Relaxed structures: Ti4CN3

A uniaxial stress strained Ti4CN3 along [100]. Positive strain is tensile. Indices refer to the conventional cell of the ordered crystal (C2/m). On the cubic axes of the simpler crystal in which C and N aren't told apart, [100] is of the type <332>. The atoms and the rest of the lattice relaxed, so that the only stress is the imposed one.

Ti4CN3 (C2/m), -0.8% uniaxial strain along [100], relaxed in PBEsol (Quantum ESPRESSO):
{"group": "C2/m", "cell": {"a": 9.84, "b": 2.993, "c": 5.182, "beta": 99.93}, "sites": [["C", "2d", 0, 0.5, 0.5], ["N", "2a", 0, 0, 0], ["N", "4i", 0.249, 0, 0.7512], ["Ti", "4i", 0.1238, 0.5, 0.8729], ["Ti", "4i", 0.1244, 0, 0.3752]]}

Ti4CN3 (C2/m), +0.8% uniaxial strain along [100], relaxed in PBEsol (Quantum ESPRESSO):
{"group": "C2/m", "cell": {"a": 9.999, "b": 2.981, "c": 5.167, "beta": 100.07}, "sites": [["C", "2d", 0, 0.5, 0.5], ["N", "2a", 0, 0, 0], ["N", "4i", 0.249, 0, 0.7511], ["Ti", "4i", 0.1236, 0.5, 0.8731], ["Ti", "4i", 0.124, 0, 0.3752]]}

Ti4CN3 (C2/m), +1.6% uniaxial strain along [100], relaxed in PBEsol (Quantum ESPRESSO):
{"group": "C2/m", "cell": {"a": 10.078, "b": 2.975, "c": 5.16, "beta": 100.15}, "sites": [["C", "2d", 0, 0.5, 0.5], ["N", "2a", 0, 0, 0], ["N", "4i", 0.2489, 0, 0.751], ["Ti", "4i", 0.1235, 0.5, 0.8732], ["Ti", "4i", 0.1238, 0, 0.3752]]}

Ti4CN3 (C2/m), +1.6% uniaxial strain along [100], other dimensions held, relaxed in PBEsol (Quantum ESPRESSO):
{"group": "C2/m", "cell": {"a": 10.078, "b": 2.987, "c": 5.176, "beta": 100.15}, "sites": [["C", "2d", 0, 0.5, 0.5], ["N", "2a", 0, 0, 0], ["N", "4i", 0.2489, 0, 0.751], ["Ti", "4i", 0.1236, 0.5, 0.8731], ["Ti", "4i", 0.1238, 0, 0.3753]]}
